Relaxed structures: Pt3Ni2CuAl9

In Pt3Ni2CuAl9, one Pt atom in 9 (site 1 of 3) was replaced by Ga or Au. All runs used one cell of 45 atoms, in which the atoms and the lattice relaxed.

Pt3Ni2CuAl9 (P3m1), relaxed in r2SCAN:
{"group": "P3m1", "cell": {"a": 4.131, "c": 15.178}, "sites": [["Al", "1a", 0, 0, 0.0077], ["Al", "1a", 0, 0, 0.3305], ["Al", "1a", 0, 0, 0.6782], ["Al", "1b", "1/3", "2/3", 0.109], ["Al", "1b", "1/3", "2/3", 0.4534], ["Al", "1b", "1/3", "2/3", 0.7868], ["Al", "1c", "2/3", "1/3", 0.2044], ["Al", "1c", "2/3", "1/3", 0.5544], ["Al", "1c", "2/3", "1/3", 0.8814], ["Cu", "1b", "1/3", "2/3", 0.9486], ["Ni", "1c", "2/3", "1/3", 0.0419], ["Ni", "1c", "2/3", "1/3", 0.7236], ["Pt", "1b", "1/3", "2/3", 0.2721], ["Pt", "1b", "1/3", "2/3", 0.6195], ["Pt", "1c", "2/3", "1/3", 0.3885]]}

Pt3Ni2CuAl9 (P3m1), relaxed in PBEsol:
{"group": "P3m1", "cell": {"a": 4.125, "c": 15.16}, "sites": [["Al", "1a", 0, 0, 0.0074], ["Al", "1a", 0, 0, 0.3304], ["Al", "1a", 0, 0, 0.6784], ["Al", "1b", "1/3", "2/3", 0.1091], ["Al", "1b", "1/3", "2/3", 0.4536], ["Al", "1b", "1/3", "2/3", 0.7872], ["Al", "1c", "2/3", "1/3", 0.2041], ["Al", "1c", "2/3", "1/3", 0.5543], ["Al", "1c", "2/3", "1/3", 0.8812], ["Cu", "1b", "1/3", "2/3", 0.9489], ["Ni", "1c", "2/3", "1/3", 0.0417], ["Ni", "1c", "2/3", "1/3", 0.7231], ["Pt", "1b", "1/3", "2/3", 0.2726], ["Pt", "1b", "1/3", "2/3", 0.6199], ["Pt", "1c", "2/3", "1/3", 0.3879]]}

Pt3Ni2CuAl9 (P3m1), relaxed in HSE06:
{"group": "P3m1", "cell": {"a": 4.134, "c": 15.178}, "sites": [["Al", "1a", 0, 0, 0.3236], ["Al", "1a", 0, 0, 0.6694], ["Al", "1a", 0, 0, 0.9908], ["Al", "1b", "1/3", "2/3", 0.2136], ["Al", "1b", "1/3", "2/3", 0.5464], ["Al", "1b", "1/3", "2/3", 0.8901], ["Al", "1c", "2/3", "1/3", 0.119], ["Al", "1c", "2/3", "1/3", 0.4462], ["Al", "1c", "2/3", "1/3", 0.7954], ["Cu", "1b", "1/3", "2/3", 0.0508], ["Ni", "1c", "2/3", "1/3", 0.2773], ["Ni", "1c", "2/3", "1/3", 0.9581], ["Pt", "1b", "1/3", "2/3", 0.38], ["Pt", "1b", "1/3", "2/3", 0.7268], ["Pt", "1c", "2/3", "1/3", 0.6125]]}

Pt3Ni2CuAl9 (P3m1), relaxed in HISS:
{"group": "P3m1", "cell": {"a": 4.122, "c": 15.124}, "sites": [["Al", "1a", 0, 0, 0.324], ["Al", "1a", 0, 0, 0.6693], ["Al", "1a", 0, 0, 0.9907], ["Al", "1b", "1/3", "2/3", 0.2137], ["Al", "1b", "1/3", "2/3", 0.5463], ["Al", "1b", "1/3", "2/3", 0.8899], ["Al", "1c", "2/3", "1/3", 0.1189], ["Al", "1c", "2/3", "1/3", 0.4462], ["Al", "1c", "2/3", "1/3", 0.7953], ["Cu", "1b", "1/3", "2/3", 0.0505], ["Ni", "1c", "2/3", "1/3", 0.2775], ["Ni", "1c", "2/3", "1/3", 0.9584], ["Pt", "1b", "1/3", "2/3", 0.3798], ["Pt", "1b", "1/3", "2/3", 0.7265], ["Pt", "1c", "2/3", "1/3", 0.613]]}

Ga substituting for Pt (site 1 of 3) in Pt3Ni2CuAl9 (P3m1), 1 in 9, relaxed in r2SCAN:
{"group": "P31m", "cell": {"a": 7.193, "c": 15.073}, "sites": [["Al", "1a", 0, 0, 0.2095], ["Al", "1a", 0, 0, 0.5503], ["Al", "1a", 0, 0, 0.8912], ["Al", "2b", "1/3", "2/3", 0.2125], ["Al", "2b", "1/3", "2/3", 0.5488], ["Al", "2b", "1/3", "2/3", 0.8915], ["Al", "3c", 0, 0.3334, 0.992], ["Al", "3c", 0, 0.3341, 0.6712], ["Al", "3c", 0, 0.3439, 0.3135], ["Al", "3c", 0, 0.6477, 0.4467], ["Al", "3c", 0, 0.6667, 0.796], ["Al", "3c", 0, 0.6668, 0.1193], ["Cu", "1a", 0, 0, 0.0501], ["Cu", "2b", "1/3", "2/3", 0.0523], ["Ga", "1a", 0, 0, 0.3782], ["Ni", "3c", 0, 0.6664, 0.9587], ["Ni", "3c", 0, 0.6816, 0.2805], ["Pt", "1a", 0, 0, 0.7281], ["Pt", "2b", "1/3", "2/3", 0.3806], ["Pt", "2b", "1/3", "2/3", 0.7272], ["Pt", "3c", 0, 0.6683, 0.6111]]}

Ga substituting for Pt (site 1 of 3) in Pt3Ni2CuAl9 (P3m1), 1 in 9, relaxed in PBEsol:
{"group": "P31m", "cell": {"a": 7.183, "c": 15.06}, "sites": [["Al", "1a", 0, 0, 0.2091], ["Al", "1a", 0, 0, 0.5499], ["Al", "1a", 0, 0, 0.891], ["Al", "2b", "1/3", "2/3", 0.2121], ["Al", "2b", "1/3", "2/3", 0.5486], ["Al", "2b", "1/3", "2/3", 0.8913], ["Al", "3c", 0, 0.3334, 0.9924], ["Al", "3c", 0, 0.334, 0.6713], ["Al", "3c", 0, 0.3438, 0.3133], ["Al", "3c", 0, 0.6482, 0.447], ["Al", "3c", 0, 0.6667, 0.1194], ["Al", "3c", 0, 0.6667, 0.7962], ["Cu", "1a", 0, 0, 0.0497], ["Cu", "2b", "1/3", "2/3", 0.0519], ["Ga", "1a", 0, 0, 0.3781], ["Ni", "3c", 0, 0.6664, 0.9589], ["Ni", "3c", 0, 0.6815, 0.2809], ["Pt", "1a", 0, 0, 0.7275], ["Pt", "2b", "1/3", "2/3", 0.3801], ["Pt", "2b", "1/3", "2/3", 0.7267], ["Pt", "3c", 0, 0.6682, 0.6117]]}

Ga substituting for Pt (site 1 of 3) in Pt3Ni2CuAl9 (P3m1), 1 in 9, relaxed in HSE06:
{"group": "P31m", "cell": {"a": 7.202, "c": 15.063}, "sites": [["Al", "1a", 0, 0, 0.2094], ["Al", "1a", 0, 0, 0.5502], ["Al", "1a", 0, 0, 0.8902], ["Al", "2b", "1/3", "2/3", 0.2128], ["Al", "2b", "1/3", "2/3", 0.5487], ["Al", "2b", "1/3", "2/3", 0.8906], ["Al", "3c", 0, 0.3334, 0.9905], ["Al", "3c", 0, 0.3341, 0.6712], ["Al", "3c", 0, 0.3447, 0.3147], ["Al", "3c", 0, 0.6468, 0.4474], ["Al", "3c", 0, 0.6667, 0.7958], ["Al", "3c", 0, 0.6669, 0.1197], ["Cu", "1a", 0, 0, 0.0493], ["Cu", "2b", "1/3", "2/3", 0.0518], ["Ga", "1a", 0, 0, 0.378], ["Ni", "3c", 0, 0.6663, 0.9589], ["Ni", "3c", 0, 0.6831, 0.2819], ["Pt", "1a", 0, 0, 0.727], ["Pt", "2b", "1/3", "2/3", 0.3799], ["Pt", "2b", "1/3", "2/3", 0.726], ["Pt", "3c", 0, 0.6684, 0.6121]]}

Au substituting for Pt (site 1 of 3) in Pt3Ni2CuAl9 (P3m1), 1 in 9, relaxed in r2SCAN:
{"group": "P31m", "cell": {"a": 7.172, "c": 15.167}, "sites": [["Al", "1a", 0, 0, 0.2118], ["Al", "1a", 0, 0, 0.551], ["Al", "1a", 0, 0, 0.8911], ["Al", "2b", "1/3", "2/3", 0.2125], ["Al", "2b", "1/3", "2/3", 0.5481], ["Al", "2b", "1/3", "2/3", 0.8911], ["Al", "3c", 0, 0.3333, 0.9921], ["Al", "3c", 0, 0.3333, 0.6704], ["Al", "3c", 0, 0.3374, 0.3169], ["Al", "3c", 0, 0.656, 0.4466], ["Al", "3c", 0, 0.6665, 0.7956], ["Al", "3c", 0, 0.6667, 0.1184], ["Au", "1a", 0, 0, 0.3836], ["Cu", "1a", 0, 0, 0.051], ["Cu", "2b", "1/3", "2/3", 0.0514], ["Ni", "3c", 0, 0.6665, 0.9582], ["Ni", "3c", 0, 0.6695, 0.2769], ["Pt", "1a", 0, 0, 0.7284], ["Pt", "2b", "1/3", "2/3", 0.3805], ["Pt", "2b", "1/3", "2/3", 0.7279], ["Pt", "3c", 0, 0.6665, 0.6117]]}

Au substituting for Pt (site 1 of 3) in Pt3Ni2CuAl9 (P3m1), 1 in 9, relaxed in PBEsol:
{"group": "P31m", "cell": {"a": 7.162, "c": 15.151}, "sites": [["Al", "1a", 0, 0, 0.2113], ["Al", "1a", 0, 0, 0.5506], ["Al", "1a", 0, 0, 0.8909], ["Al", "2b", "1/3", "2/3", 0.2121], ["Al", "2b", "1/3", "2/3", 0.5478], ["Al", "2b", "1/3", "2/3", 0.8909], ["Al", "3c", 0, 0.3333, 0.9924], ["Al", "3c", 0, 0.3333, 0.6706], ["Al", "3c", 0, 0.3373, 0.3168], ["Al", "3c", 0, 0.6563, 0.4468], ["Al", "3c", 0, 0.6665, 0.7959], ["Al", "3c", 0, 0.6667, 0.1186], ["Au", "1a", 0, 0, 0.3831], ["Cu", "1a", 0, 0, 0.0506], ["Cu", "2b", "1/3", "2/3", 0.0511], ["Ni", "3c", 0, 0.6665, 0.9584], ["Ni", "3c", 0, 0.6695, 0.2773], ["Pt", "1a", 0, 0, 0.7278], ["Pt", "2b", "1/3", "2/3", 0.38], ["Pt", "2b", "1/3", "2/3", 0.7273], ["Pt", "3c", 0, 0.6664, 0.6123]]}

Au substituting for Pt (site 1 of 3) in Pt3Ni2CuAl9 (P3m1), 1 in 9, relaxed in HSE06:
{"group": "P31m", "cell": {"a": 7.178, "c": 15.165}, "sites": [["Al", "1a", 0, 0, 0.212], ["Al", "1a", 0, 0, 0.5508], ["Al", "1a", 0, 0, 0.8901], ["Al", "2b", "1/3", "2/3", 0.213], ["Al", "2b", "1/3", "2/3", 0.5482], ["Al", "2b", "1/3", "2/3", 0.8901], ["Al", "3c", 0, 0.3333, 0.9905], ["Al", "3c", 0, 0.3334, 0.6703], ["Al", "3c", 0, 0.3379, 0.3185], ["Al", "3c", 0, 0.6558, 0.4473], ["Al", "3c", 0, 0.6665, 0.7951], ["Al", "3c", 0, 0.6667, 0.1189], ["Au", "1a", 0, 0, 0.3828], ["Cu", "1a", 0, 0, 0.0502], ["Cu", "2b", "1/3", "2/3", 0.0509], ["Ni", "3c", 0, 0.6665, 0.9584], ["Ni", "3c", 0, 0.6698, 0.2779], ["Pt", "1a", 0, 0, 0.7273], ["Pt", "2b", "1/3", "2/3", 0.3801], ["Pt", "2b", "1/3", "2/3", 0.7268], ["Pt", "3c", 0, 0.6665, 0.6128]]}

Au substituting for Pt (site 1 of 3) in Pt3Ni2CuAl9 (P3m1), 1 in 9, relaxed in HISS:
{"group": "P31m", "cell": {"a": 7.157, "c": 15.109}, "sites": [["Al", "1a", 0, 0, 0.212], ["Al", "1a", 0, 0, 0.5507], ["Al", "1a", 0, 0, 0.8899], ["Al", "2b", "1/3", "2/3", 0.2132], ["Al", "2b", "1/3", "2/3", 0.5481], ["Al", "2b", "1/3", "2/3", 0.8899], ["Al", "3c", 0, 0.3333, 0.9904], ["Al", "3c", 0, 0.3334, 0.6702], ["Al", "3c", 0, 0.338, 0.3189], ["Al", "3c", 0, 0.6557, 0.4474], ["Al", "3c", 0, 0.6665, 0.795], ["Al", "3c", 0, 0.6668, 0.1188], ["Au", "1a", 0, 0, 0.3823], ["Cu", "1a", 0, 0, 0.0498], ["Cu", "2b", "1/3", "2/3", 0.0505], ["Ni", "3c", 0, 0.6665, 0.9587], ["Ni", "3c", 0, 0.6698, 0.2781], ["Pt", "1a", 0, 0, 0.7269], ["Pt", "2b", "1/3", "2/3", 0.3798], ["Pt", "2b", "1/3", "2/3", 0.7265], ["Pt", "3c", 0, 0.6666, 0.6132]]}
